Relaxed structures: PtNi2

In PtNi2, every Pt atom was replaced by Pd or Au. Each began in the structure of PtNi2, and the atoms and the lattice relaxed within its symmetry.

PdNi2 (Immm), spin-polarized, relaxed in PBEsol (VASP):
{"group": "Immm", "cell": {"a": 2.609, "b": 3.519, "c": 7.776}, "sites": [["Ni", "4i", 0, 0, 0.3271], ["Pd", "2a", 0, 0, 0]]}

AuNi2 (Immm), held on the lattice of PtNi2, spin-polarized, relaxed in PBEsol (VASP):
{"group": "Immm", "cell": {"a": 2.635, "b": 3.558, "c": 7.733}, "sites": [["Au", "2a", 0, 0, 0], ["Ni", "4i", 0, 0, 0.3267]]}
